Relaxed structures: BaAlBO3F2

A uniaxial stress strained BaAlBO3F2 along [0001]. Positive strain is tensile. Indices refer to the conventional cell of the ordered crystal (P-62c). The atoms and the rest of the lattice relaxed, so that the only stress is the imposed one.

BaAlBO3F2 (P-62c), -1.5% uniaxial strain along [0001], relaxed in r2SCAN (VASP):
{"group": "P-62c", "cell": {"a": 4.901, "c": 9.206}, "sites": [["Al", "2d", "1/3", "2/3", 0.75], ["B", "2c", "1/3", "2/3", 0.25], ["Ba", "2a", 0, 0, 0], ["F", "4f", "1/3", "2/3", 0.5509], ["O", "6h", 0.0549, 0.6707, 0.25]]}

BaAlBO3F2 (P-62c), -1.5% uniaxial strain along [0001], relaxed in PBEsol (GPAW):
{"group": "P-62c", "cell": {"a": 4.887, "c": 9.15}, "sites": [["Al", "2d", "1/3", "2/3", 0.75], ["B", "2c", "1/3", "2/3", 0.25], ["Ba", "2a", 0, 0, 0], ["F", "4f", "1/3", "2/3", 0.5488], ["O", "6h", 0.0575, 0.6786, 0.25]]}

BaAlBO3F2 (P-62c), -0.75% uniaxial strain along [0001], relaxed in r2SCAN (VASP):
{"group": "P-62c", "cell": {"a": 4.894, "c": 9.276}, "sites": [["Al", "2d", "1/3", "2/3", 0.75], ["B", "2c", "1/3", "2/3", 0.25], ["Ba", "2a", 0, 0, 0], ["F", "4f", "1/3", "2/3", 0.552], ["O", "6h", 0.0549, 0.6714, 0.25]]}

BaAlBO3F2 (P-62c), -0.75% uniaxial strain along [0001], relaxed in PBEsol (GPAW):
{"group": "P-62c", "cell": {"a": 4.88, "c": 9.219}, "sites": [["Al", "2d", "1/3", "2/3", 0.75], ["B", "2c", "1/3", "2/3", 0.25], ["Ba", "2a", 0, 0, 0], ["F", "4f", "1/3", "2/3", 0.5499], ["O", "6h", 0.0575, 0.6793, 0.25]]}

BaAlBO3F2 (P-62c), +0.75% uniaxial strain along [0001], relaxed in r2SCAN (VASP):
{"group": "P-62c", "cell": {"a": 4.882, "c": 9.416}, "sites": [["Al", "2d", "1/3", "2/3", 0.75], ["B", "2c", "1/3", "2/3", 0.25], ["Ba", "2a", 0, 0, 0], ["F", "4f", "1/3", "2/3", 0.5542], ["O", "6h", 0.055, 0.6727, 0.25]]}

BaAlBO3F2 (P-62c), +0.75% uniaxial strain along [0001], relaxed in PBEsol (GPAW):
{"group": "P-62c", "cell": {"a": 4.867, "c": 9.359}, "sites": [["Al", "2d", "1/3", "2/3", 0.75], ["B", "2c", "1/3", "2/3", 0.25], ["Ba", "2a", 0, 0, 0], ["F", "4f", "1/3", "2/3", 0.5522], ["O", "6h", 0.0576, 0.6806, 0.25]]}

BaAlBO3F2 (P-62c), +1.5% uniaxial strain along [0001], relaxed in r2SCAN (VASP):
{"group": "P-62c", "cell": {"a": 4.876, "c": 9.486}, "sites": [["Al", "2d", "1/3", "2/3", 0.75], ["B", "2c", "1/3", "2/3", 0.25], ["Ba", "2a", 0, 0, 0], ["F", "4f", "1/3", "2/3", 0.5552], ["O", "6h", 0.055, 0.6733, 0.25]]}

BaAlBO3F2 (P-62c), +1.5% uniaxial strain along [0001], relaxed in PBEsol (GPAW):
{"group": "P-62c", "cell": {"a": 4.861, "c": 9.428}, "sites": [["Al", "2d", "1/3", "2/3", 0.75], ["B", "2c", "1/3", "2/3", 0.25], ["Ba", "2a", 0, 0, 0], ["F", "4f", "1/3", "2/3", 0.5532], ["O", "6h", 0.0576, 0.6812, 0.25]]}

BaAlBO3F2 (P-62c), +1.5% uniaxial strain along [0001], other dimensions held, relaxed in r2SCAN (VASP):
{"group": "P-62c", "cell": {"a": 4.888, "c": 9.486}, "sites": [["Al", "2d", "1/3", "2/3", 0.75], ["B", "2c", "1/3", "2/3", 0.25], ["Ba", "2a", 0, 0, 0], ["F", "4f", "1/3", "2/3", 0.5553], ["O", "6h", 0.0549, 0.672, 0.25]]}

BaAlBO3F2 (P-62c), +1.5% uniaxial strain along [0001], other dimensions held, relaxed in PBEsol (GPAW):
{"group": "P-62c", "cell": {"a": 4.874, "c": 9.428}, "sites": [["Al", "2d", "1/3", "2/3", 0.75], ["B", "2c", "1/3", "2/3", 0.25], ["Ba", "2a", 0, 0, 0], ["F", "4f", "1/3", "2/3", 0.5533], ["O", "6h", 0.0575, 0.68, 0.25]]}
